Relaxed structures: BaRuO3

In BaRuO3, one Ba atom in 6 (site 1 of 2) was replaced by K, Rb or Y. All runs used one cell of 30 atoms, in which the atoms and the lattice relaxed.

BaRuO3 (P63/mmc), relaxed in optPBE-vdW (VASP):
{"group": "P6_3/mmc", "cell": {"a": 5.766, "c": 14.165}, "sites": [["Ba", "2b", 0, 0, 0.25], ["Ba", "4f", "1/3", "2/3", 0.0886], ["O", "6h", 0.0207, 0.5104, 0.75], ["O", "12k", 0.1648, 0.3296, 0.5808], ["Ru", "2a", 0, 0, 0], ["Ru", "4f", "1/3", "2/3", 0.6597]]}

K substituting for Ba (site 1 of 2) in BaRuO3 (P63/mmc), 1 in 6, relaxed in r2SCAN (our DFT code):
{"group": "P-6m2", "cell": {"a": 5.7, "c": 13.938}, "sites": [["Ba", "1b", 0, 0, 0.5], ["Ba", "2h", "1/3", "2/3", 0.1549], ["Ba", "2i", "2/3", "1/3", 0.3383], ["K", "1a", 0, 0, 0], ["O", "3j", 0.5132, 0.0265, 0], ["O", "3k", 0.0215, 0.5108, 0.5], ["O", "6n", 0.1644, 0.3288, 0.3305], ["O", "6n", 0.3338, 0.1669, 0.1709], ["Ru", "2g", 0, 0, 0.248], ["Ru", "2h", "1/3", "2/3", 0.4094], ["Ru", "2i", "2/3", "1/3", 0.0902]]}

K substituting for Ba (site 1 of 2) in BaRuO3 (P63/mmc), 1 in 6, relaxed in PBEsol (our DFT code):
{"group": "P-6m2", "cell": {"a": 5.654, "c": 13.878}, "sites": [["Ba", "1b", 0, 0, 0.5], ["Ba", "2h", "1/3", "2/3", 0.1548], ["Ba", "2i", "2/3", "1/3", 0.338], ["K", "1a", 0, 0, 0], ["O", "3j", 0.5125, 0.025, 0], ["O", "3k", 0.0205, 0.5103, 0.5], ["O", "6n", 0.1641, 0.3281, 0.3309], ["O", "6n", 0.3342, 0.1671, 0.1715], ["Ru", "2g", 0, 0, 0.2483], ["Ru", "2h", "1/3", "2/3", 0.409], ["Ru", "2i", "2/3", "1/3", 0.0906]]}

K substituting for Ba (site 1 of 2) in BaRuO3 (P63/mmc), 1 in 6, relaxed in optPBE-vdW (VASP):
{"group": "P-6m2", "cell": {"a": 5.754, "c": 14.106}, "sites": [["Ba", "1b", 0, 0, 0.5], ["Ba", "2h", "1/3", "2/3", 0.155], ["Ba", "2i", "2/3", "1/3", 0.3379], ["K", "1a", 0, 0, 0], ["O", "3j", 0.5129, 0.0258, 0], ["O", "3k", 0.0213, 0.5107, 0.5], ["O", "6n", 0.164, 0.328, 0.3309], ["O", "6n", 0.3343, 0.1671, 0.1714], ["Ru", "2g", 0, 0, 0.2481], ["Ru", "2h", "1/3", "2/3", 0.4089], ["Ru", "2i", "2/3", "1/3", 0.0906]]}

K substituting for Ba (site 1 of 2) in BaRuO3 (P63/mmc), 1 in 6, relaxed in r2SCAN+rVV10 (our DFT code):
{"group": "P-6m2", "cell": {"a": 5.677, "c": 13.892}, "sites": [["Ba", "1b", 0, 0, 0.5], ["Ba", "2h", "1/3", "2/3", 0.1549], ["Ba", "2i", "2/3", "1/3", 0.3386], ["K", "1a", 0, 0, 0], ["O", "3j", 0.5122, 0.0244, 0], ["O", "3k", 0.0193, 0.5097, 0.5], ["O", "6n", 0.1645, 0.3291, 0.3305], ["O", "6n", 0.3338, 0.1669, 0.1708], ["Ru", "2g", 0, 0, 0.2479], ["Ru", "2h", "1/3", "2/3", 0.4096], ["Ru", "2i", "2/3", "1/3", 0.09]]}

K substituting for Ba (site 1 of 2) in BaRuO3 (P63/mmc), 1 in 6, relaxed in HSE06 (our DFT code):
{"group": "P-6m2", "cell": {"a": 5.68, "c": 13.805}, "sites": [["Ba", "1b", 0, 0, 0.5], ["Ba", "2h", "1/3", "2/3", 0.1553], ["Ba", "2i", "2/3", "1/3", 0.3396], ["K", "1a", 0, 0, 0], ["O", "3j", 0.5122, 0.0245, 0], ["O", "3k", 0.0188, 0.5094, 0.5], ["O", "6n", 0.164, 0.328, 0.3286], ["O", "6n", 0.3326, 0.1663, 0.1722], ["Ru", "2g", 0, 0, 0.2482], ["Ru", "2h", "1/3", "2/3", 0.4116], ["Ru", "2i", "2/3", "1/3", 0.088]]}

Rb substituting for Ba (site 1 of 2) in BaRuO3 (P63/mmc), 1 in 6, relaxed in r2SCAN (our DFT code):
{"group": "P-6m2", "cell": {"a": 5.714, "c": 13.963}, "sites": [["Ba", "1b", 0, 0, 0.5], ["Ba", "2h", "1/3", "2/3", 0.156], ["Ba", "2i", "2/3", "1/3", 0.3385], ["O", "3j", 0.5143, 0.0287, 0], ["O", "3k", 0.0223, 0.5111, 0.5], ["O", "6n", 0.1646, 0.3291, 0.3311], ["O", "6n", 0.3356, 0.1678, 0.1726], ["Rb", "1a", 0, 0, 0], ["Ru", "2g", 0, 0, 0.2488], ["Ru", "2h", "1/3", "2/3", 0.4096], ["Ru", "2i", "2/3", "1/3", 0.0907]]}

Rb substituting for Ba (site 1 of 2) in BaRuO3 (P63/mmc), 1 in 6, relaxed in PBEsol (our DFT code):
{"group": "P-6m2", "cell": {"a": 5.666, "c": 13.899}, "sites": [["Ba", "1b", 0, 0, 0.5], ["Ba", "2h", "1/3", "2/3", 0.1559], ["Ba", "2i", "2/3", "1/3", 0.3382], ["O", "3j", 0.5136, 0.0271, 0], ["O", "3k", 0.0213, 0.5107, 0.5], ["O", "6n", 0.1641, 0.3282, 0.3314], ["O", "6n", 0.3359, 0.1679, 0.1731], ["Rb", "1a", 0, 0, 0], ["Ru", "2g", 0, 0, 0.249], ["Ru", "2h", "1/3", "2/3", 0.4091], ["Ru", "2i", "2/3", "1/3", 0.0911]]}

Rb substituting for Ba (site 1 of 2) in BaRuO3 (P63/mmc), 1 in 6, relaxed in optPBE-vdW (VASP):
{"group": "P-6m2", "cell": {"a": 5.768, "c": 14.129}, "sites": [["Ba", "1b", 0, 0, 0.5], ["Ba", "2h", "1/3", "2/3", 0.1561], ["Ba", "2i", "2/3", "1/3", 0.3382], ["O", "3j", 0.514, 0.0279, 0], ["O", "3k", 0.022, 0.511, 0.5], ["O", "6n", 0.1642, 0.3284, 0.3314], ["O", "6n", 0.3361, 0.168, 0.1731], ["Rb", "1a", 0, 0, 0], ["Ru", "2g", 0, 0, 0.2489], ["Ru", "2h", "1/3", "2/3", 0.4091], ["Ru", "2i", "2/3", "1/3", 0.091]]}

Rb substituting for Ba (site 1 of 2) in BaRuO3 (P63/mmc), 1 in 6, relaxed in r2SCAN+rVV10 (our DFT code):
{"group": "P-6m2", "cell": {"a": 5.69, "c": 13.915}, "sites": [["Ba", "1b", 0, 0, 0.5], ["Ba", "2h", "1/3", "2/3", 0.1559], ["Ba", "2i", "2/3", "1/3", 0.3389], ["O", "3j", 0.5133, 0.0266, 0], ["O", "3k", 0.0202, 0.5101, 0.5], ["O", "6n", 0.1646, 0.3291, 0.331], ["O", "6n", 0.3356, 0.1678, 0.1724], ["Rb", "1a", 0, 0, 0], ["Ru", "2g", 0, 0, 0.2487], ["Ru", "2h", "1/3", "2/3", 0.4097], ["Ru", "2i", "2/3", "1/3", 0.0906]]}

Rb substituting for Ba (site 1 of 2) in BaRuO3 (P63/mmc), 1 in 6, relaxed in HSE06 (our DFT code):
{"group": "P-6m2", "cell": {"a": 5.693, "c": 13.825}, "sites": [["Ba", "1b", 0, 0, 0.5], ["Ba", "2h", "1/3", "2/3", 0.1564], ["Ba", "2i", "2/3", "1/3", 0.3397], ["O", "3j", 0.513, 0.026, 0], ["O", "3k", 0.0196, 0.5098, 0.5], ["O", "6n", 0.164, 0.328, 0.3291], ["O", "6n", 0.3344, 0.1672, 0.1736], ["Rb", "1a", 0, 0, 0], ["Ru", "2g", 0, 0, 0.2489], ["Ru", "2h", "1/3", "2/3", 0.4118], ["Ru", "2i", "2/3", "1/3", 0.0882]]}

Y substituting for Ba (site 1 of 2) in BaRuO3 (P63/mmc), 1 in 6, relaxed in r2SCAN (our DFT code) (doubtful: the result may have an error that comes from the set-up or the analysis):
30
Lattice="5.7241 0.0204 -0.0572 -2.8444 4.9075 0.0997 -0.1377 0.1979 13.8542" pbc="T T T"
Ru 2.906 4.859 0.096
O 2.813 3.082 0.946
O 4.403 0.619 1.32
Ba 0 3.222 1.31
O 1.293 0.518 1.6
Ru 2.906 1.64 2.264
O 1.625 2.718 3.336
Y 2.786 4.75 3.444
O -1.568 2.718 3.525
O 3.294 0.211 3.599
Ru 2.789 1.793 4.675
O 1.043 0.804 5.26
Ba -0.114 3.382 5.692
O 2.538 3.524 5.681
O 4.024 1.06 5.999
Ru 5.586 0.17 6.803
O -1.452 4.237 7.918
O 0.04 1.766 8.017
Ba 2.775 1.815 8.236
O 1.476 4.25 8.215
Ru -0.089 3.414 9.148
Ba 5.615 0.175 10.334
O -1.444 2.644 10.433
O -0.164 4.952 10.415
O 1.202 2.629 10.461
Ru -0.111 3.443 11.716
Ba 2.77 1.812 12.54
O 1.356 4.408 12.689
O -1.505 4.339 12.838
O -0.059 1.853 12.941

Y substituting for Ba (site 1 of 2) in BaRuO3 (P63/mmc), 1 in 6, relaxed in PBEsol (our DFT code) (doubtful: the result may have an error that comes from the set-up or the analysis):
30
Lattice="5.6733 0.0154 -0.0601 -2.8233 4.8643 0.1055 -0.1444 0.2093 13.7908" pbc="T T T"
Ru 2.878 4.813 0.1
O 2.771 3.033 0.911
O 4.367 0.591 1.329
Ba -0.009 3.191 1.309
O 1.278 0.497 1.601
Ru 2.875 1.618 2.239
O 1.597 2.697 3.312
Y 2.749 4.706 3.431
O -1.56 2.691 3.511
O 3.258 0.207 3.592
Ru 2.75 1.781 4.667
O 1.016 0.803 5.227
Ba -0.128 3.35 5.663
O 2.491 3.496 5.658
O 3.964 1.047 5.996
Ru 5.536 0.169 6.768
O -1.426 4.203 7.865
O 0.06 1.752 7.977
Ba 2.752 1.803 8.213
O 1.491 4.213 8.214
Ru -0.093 3.389 9.097
Ba -0.108 0.167 10.347
O -1.442 2.628 10.387
O 1.182 2.606 10.42
O -0.179 4.92 10.364
Ru -0.12 3.425 11.676
Ba 2.738 1.813 12.461
O 1.339 4.415 12.608
O -1.496 4.336 12.783
O -0.064 1.866 12.904

Y substituting for Ba (site 1 of 2) in BaRuO3 (P63/mmc), 1 in 6, relaxed in optPBE-vdW (VASP) (doubtful: the result may have an error that comes from the set-up or the analysis):
30
Lattice="5.7778 0.0165 -0.0646 -2.8746 4.9487 0.1133 -0.1555 0.225 14.0161" pbc="T T T"
Ru 2.933 4.89 0.107
O 2.827 3.063 0.912
Ba -0.007 3.244 1.335
O 4.454 0.59 1.359
O 1.305 0.493 1.643
Ru 2.931 1.648 2.281
O 1.635 2.754 3.356
Y 2.801 4.794 3.491
O -1.592 2.759 3.573
O 3.335 0.228 3.662
Ru 2.797 1.823 4.738
O 1.019 0.826 5.293
O 2.517 3.567 5.748
Ba -0.136 3.418 5.757
O 4.02 1.089 6.106
Ru 5.627 0.181 6.872
O -1.457 4.28 7.985
O 0.065 1.789 8.107
Ba 2.792 1.845 8.345
O 1.514 4.295 8.354
Ru -0.1 3.455 9.244
Ba -0.118 0.178 10.516
O -0.192 5.006 10.533
O -1.47 2.68 10.559
O 1.192 2.665 10.597
Ru -0.129 3.494 11.873
Ba 2.781 1.849 12.666
O 1.356 4.508 12.815
O -1.532 4.42 12.995
O -0.066 1.909 13.129

Y substituting for Ba (site 1 of 2) in BaRuO3 (P63/mmc), 1 in 6, relaxed in r2SCAN+rVV10 (our DFT code) (doubtful: the result may have an error that comes from the set-up or the analysis):
30
Lattice="5.6981 0.0188 -0.0547 -2.8328 4.8892 0.0957 -0.1315 0.1899 13.8132" pbc="T T T"
Ru 2.891 4.843 0.093
O 2.795 3.074 0.946
O 4.374 0.619 1.308
Ba -0.003 3.21 1.306
O 1.281 0.519 1.595
Ru 2.889 1.63 2.255
O 1.607 2.704 3.331
Y 2.77 4.734 3.435
O -1.553 2.702 3.511
O 3.27 0.193 3.584
Ru 2.776 1.778 4.663
O 1.04 0.796 5.246
Ba -0.113 3.363 5.673
O 2.531 3.499 5.671
O 4.011 1.045 5.978
Ru 5.567 0.163 6.787
O -1.44 4.217 7.896
O 0.045 1.757 7.992
Ba 2.769 1.803 8.211
O 1.472 4.233 8.191
Ru -0.083 3.398 9.122
Ba -0.101 0.15 10.36
O -1.441 2.626 10.401
O 1.21 2.609 10.426
O -0.158 4.939 10.384
Ru -0.104 3.425 11.677
Ba 2.765 1.801 12.505
O 1.359 4.382 12.646
O -1.489 4.319 12.8
O -0.054 1.842 12.898
